Relaxed structures: CdSnF6

In strained CdSnF6, one Sn atom in 4 was replaced by Ga, Sb or Bi. All runs used one cell of 32 atoms, in which the atoms and the lattice normal to the strained plane relaxed.

CdSnF6 (R-3), under +3% of biaxial strain in the (0001) plane, relaxed in PBE:
{"group": "R-3", "cell": {"a": 5.812, "c": 14.475}, "sites": [["Cd", "3b", 0, 0, 0.5], ["F", "18f", 0.0236, 0.4246, 0.7458], ["Sn", "3a", 0, 0, 0]]}

Ga substituting for Sn in CdSnF6 (R-3), under +3% of biaxial strain in the (0001) plane, 1 in 4, spin-polarized, relaxed in PBE:
{"group": "R-3", "cell": {"a": 11.624, "c": 14.297}, "sites": [["Cd", "3b", 0, 0, 0.5], ["Cd", "9d", 0, 0.5, 0.5], ["F", "18f", 0.0088, 0.2105, 0.2567], ["F", "18f", 0.0163, 0.715, 0.2494], ["F", "18f", 0.0417, 0.8631, 0.4122], ["F", "18f", 0.0439, 0.1527, 0.924], ["Ga", "3a", 0, 0, 0], ["Sn", "9e", 0, 0.5, 0]]}

Sb substituting for Sn in CdSnF6 (R-3), under +3% of biaxial strain in the (0001) plane, 1 in 4, spin-polarized, relaxed in PBE:
{"group": "R-3", "cell": {"a": 11.624, "c": 14.61}, "sites": [["Cd", "3b", 0, 0, 0.5], ["Cd", "9d", 0, 0.5, 0.5], ["F", "18f", 0.0095, 0.7115, 0.2567], ["F", "18f", 0.0132, 0.2134, 0.2532], ["F", "18f", 0.0299, 0.1566, 0.9197], ["F", "18f", 0.0481, 0.8698, 0.4124], ["Sb", "3a", 0, 0, 0], ["Sn", "9e", 0, 0.5, 0]]}

Bi substituting for Sn in CdSnF6 (R-3), under +3% of biaxial strain in the (0001) plane, 1 in 4, spin-polarized, relaxed in PBE:
{"group": "R-3", "cell": {"a": 11.624, "c": 14.701}, "sites": [["Bi", "3a", 0, 0, 0], ["Cd", "3b", 0, 0, 0.5], ["Cd", "9d", 0, 0.5, 0.5], ["F", "18f", 0.0068, 0.7098, 0.2598], ["F", "18f", 0.0152, 0.2138, 0.252], ["F", "18f", 0.0225, 0.1619, 0.9159], ["F", "18f", 0.0509, 0.8723, 0.4128], ["Sn", "9e", 0, 0.5, 0]]}
